Relaxed structures: Cs2LiYI6

In Cs2LiYI6, every Y atom was replaced by La, Lu or Bi. Each began in the structure of Cs2LiYI6, and the atoms and the lattice relaxed within its symmetry.

Cs2LiYI6 (Fm-3m), relaxed in vdW-DF3-opt1 (Quantum ESPRESSO):
{"group": "Fm-3m", "cell": {"a": 11.757}, "sites": [["Cs", "8c", 0.25, 0.25, 0.25], ["I", "24e", 0, 0, 0.2467], ["Li", "4a", 0, 0, 0], ["Y", "4b", 0, 0, 0.5]]}

Cs2LiLaI6 (Fm-3m), unstable to distortion according to a learned potential, relaxed in HSE06 (VASP):
{"group": "Fm-3m", "cell": {"a": 12.263}, "sites": [["Cs", "8c", 0.25, 0.25, 0.25], ["I", "24e", 0, 0, 0.244], ["La", "4b", 0, 0, 0.5], ["Li", "4a", 0, 0, 0]]}

Cs2LiLaI6 (Fm-3m), unstable to distortion according to a learned potential, relaxed in PBEsol (VASP):
{"group": "Fm-3m", "cell": {"a": 12.009}, "sites": [["Cs", "8c", 0.25, 0.25, 0.25], ["I", "24e", 0, 0, 0.2419], ["La", "4b", 0, 0, 0.5], ["Li", "4a", 0, 0, 0]]}

Cs2LiLaI6 (Fm-3m), unstable to distortion according to a learned potential, relaxed in vdW-DF3-opt1 (Quantum ESPRESSO):
{"group": "Fm-3m", "cell": {"a": 11.984}, "sites": [["Cs", "8c", 0.25, 0.25, 0.25], ["I", "24e", 0, 0, 0.2411], ["La", "4b", 0, 0, 0.5], ["Li", "4a", 0, 0, 0]]}

Cs2LiLuI6 (Fm-3m), relaxed in PBEsol (VASP):
{"group": "Fm-3m", "cell": {"a": 11.711}, "sites": [["Cs", "8c", 0.25, 0.25, 0.25], ["I", "24e", 0, 0, 0.2494], ["Li", "4a", 0, 0, 0], ["Lu", "4b", 0, 0, 0.5]]}

Cs2LiLuI6 (Fm-3m), relaxed in r2SCAN (VASP):
{"group": "Fm-3m", "cell": {"a": 11.922}, "sites": [["Cs", "8c", 0.25, 0.25, 0.25], ["I", "24e", 0, 0, 0.2509], ["Li", "4a", 0, 0, 0], ["Lu", "4b", 0, 0, 0.5]]}

Cs2LiBiI6 (Fm-3m), unstable to distortion according to a learned potential, relaxed in HSE06 (VASP):
{"group": "Fm-3m", "cell": {"a": 12.118}, "sites": [["Bi", "4b", 0, 0, 0.5], ["Cs", "8c", 0.25, 0.25, 0.25], ["I", "24e", 0, 0, 0.2474], ["Li", "4a", 0, 0, 0]]}

Cs2LiBiI6 (Fm-3m), unstable to distortion according to a learned potential, relaxed in PBEsol (VASP):
{"group": "Fm-3m", "cell": {"a": 11.89}, "sites": [["Bi", "4b", 0, 0, 0.5], ["Cs", "8c", 0.25, 0.25, 0.25], ["I", "24e", 0, 0, 0.2445], ["Li", "4a", 0, 0, 0]]}

Cs2LiBiI6 (Fm-3m), unstable to distortion according to a learned potential, relaxed in r2SCAN (VASP):
{"group": "Fm-3m", "cell": {"a": 12.095}, "sites": [["Bi", "4b", 0, 0, 0.5], ["Cs", "8c", 0.25, 0.25, 0.25], ["I", "24e", 0, 0, 0.2463], ["Li", "4a", 0, 0, 0]]}
